Computed properties of Pb6H18F2N2Pd (C2/m)

Pb6H18F2N2Pd was derived from C6H18Cl2N2Pd (C2/m) by replacing Cl by F, then replacing C by Pb.

How was it computed?
We optimised the atoms and lattice with plane-wave r2SCAN+rVV10 in our DFT code, keeping the symmetry. We then ran the hybrid HSE06 (VASP) on the result.

Computing times, on virtual CPUs of a shared AMD EPYC server
Method | k-points | One run
r2SCAN+rVV10 (our DFT code) | 3×3×2 | 35 s on 2 CPUs
r2SCAN+rVV10 (VASP) | 3×3×2 | not given
mBEEF (VASP) | 3×3×2 | not given
r2SCAN+rVV10+SOC (our DFT code) | 3×3×2 | 43 s on 4 CPUs
r2SCANh (VASP) | 2×2×1 | not given
HSE06 (VASP) | 2×2×1 | not given
One run is the wall time to compute the 29-atom cell from scratch, at fixed geometry with those k-points, plus any analysis of its bands, orbitals and charges, which differs between methods.

An atom moved by 2.0 Å as the cell relaxed, so its bonds may not be those that it was built with. The cell's proportions changed by 60% as it relaxed. A machine-learned potential finds that this structure, once disturbed, distorts and gains at least 185 meV per atom. Spin-orbit coupling is left out of the properties listed below, though the crystal holds Pb.

Where are the atoms?
data_Pb6H18F2N2Pd
_symmetry_space_group_name_H-M 'C2/m'
_symmetry_Int_Tables_number 12
_cell_length_a 11.19
_cell_length_b 9.015
_cell_length_c 10.105
_cell_angle_alpha 90
_cell_angle_beta 119.98
_cell_angle_gamma 90
loop_
_atom_site_label
_atom_site_fract_x
_atom_site_fract_y
_atom_site_fract_z
H1 0.2363 0.0904 0.0547
H2 0.0632 0.1573 0.6867
H3 0.4859 0.1645 0.1771
H4 0.3919 0 0.34
H5 0.1698 0.1612 0.3326
Pb1 0.1748 0 0.7679
Pb2 0.5762 0 0.2616
Pb3 0.2711 0 0.4068
N1 0.8196 0 0.0044
F1 0 0.2174 0
Pd1 0 0 0

What does the calculation predict?
Property | Method and value
Band gap (eV) | r2SCAN+rVV10 gives 1.45, HSE06 gives 2.13
Formation energy (eV/atom) | r2SCAN+rVV10 gives 0.140
Volume per atom (Å³) | r2SCAN+rVV10 gives 15.22
Harmonic-mean electron mass (m_e) | r2SCAN+rVV10 gives 0.512

In r2SCAN+rVV10 the gap is indirect.

What is known of its stability?
In r2SCAN+rVV10 it is unstable against its elements.